Ga4Al4Se7S (P3m1)

The starting structure is that of GaSe (P6_3mc), with 1/8 of the Se replaced by S and 1/2 of the Ga replaced by Al in one ordered arrangement.

How was it computed?
We optimised the atoms and lattice with plane-wave HSE06+D3 in VASP, keeping the symmetry. For comparison we relaxed it with r2SCAN+D3(BJ) (our DFT code).

Computing times, on virtual CPUs of a shared AMD EPYC server
Method | k-points | One run
HSE06+D3 (VASP) | 4×4×1 | not given
r2SCAN+D3(BJ) (our DFT code) | 8×8×1 | 72 s on 1 CPU
r2SCAN (GPAW) | 8×8×1 | not given
mBEEF (VASP) | 8×8×1 | not given
HISS (our DFT code) | 5×5×1 | 95 s on 2 CPUs
One run is the wall time to compute the 16-atom cell from scratch, at fixed geometry with those k-points, plus any analysis of its bands, orbitals and charges, which differs between methods. Semilocal runs correct the energies, forces and stresses of HSE06+D3 (VASP) for a coarse k-mesh, and a single run's time leaves them out.

The formation energy's elemental references include the S8 molecule. HSE06+D3 (VASP): In tests on layered crystals, this functional mostly had a layer's own lattice within 1%, but put the layers 2 to 3% too far apart. The HSE06+D3 k-mesh is coarse, which can put its gap about 0.05 eV off.

Where are the atoms?
data_Ga4Al4Se7S
_symmetry_space_group_name_H-M 'P3m1'
_symmetry_Int_Tables_number 156
_cell_length_a 3.725
_cell_length_b 3.725
_cell_length_c 32.97
_cell_angle_alpha 90
_cell_angle_beta 90
_cell_angle_gamma 120
loop_
_atom_site_label
_atom_site_fract_x
_atom_site_fract_y
_atom_site_fract_z
Al1 0 0 0.5407
Al2 0 0 0.0373
Al3 0.3333 0.6667 0.2889
Al4 0 0 0.9594
S1 0 0 0.8208
Ga1 0.3333 0.6667 0.2132
Ga2 0.6667 0.3333 0.7162
Ga3 0.6667 0.3333 0.7906
Ga4 0 0 0.4651
Se1 0 0 0.6807
Se2 0.6667 0.3333 0.9245
Se3 0.6667 0.3333 0.072
Se4 0 0 0.3235
Se5 0 0 0.1775
Se6 0.3333 0.6667 0.5753
Se7 0.3333 0.6667 0.4293

What is known of its stability?
At 0 K, rVV10 in our DFT code finds no imaginary vibration at the zone centre.

What does the calculation predict?
Property | Method and value
Band gap (eV) | HSE06+D3 gives 1.94, r2SCAN+D3(BJ) gives 1.41
Formation energy (eV/atom) | r2SCAN+D3(BJ) gives −0.768
Volume per atom (Å³) | HSE06+D3 gives 24.76, r2SCAN+D3(BJ) gives 24.33

In HSE06+D3 the valence edge is mainly Se p. rVV10 in our DFT code disagrees on the band gap, giving 0.61 eV. Local-orbital LDA in the program CP2K disagrees on the band gap, giving 0.91 eV.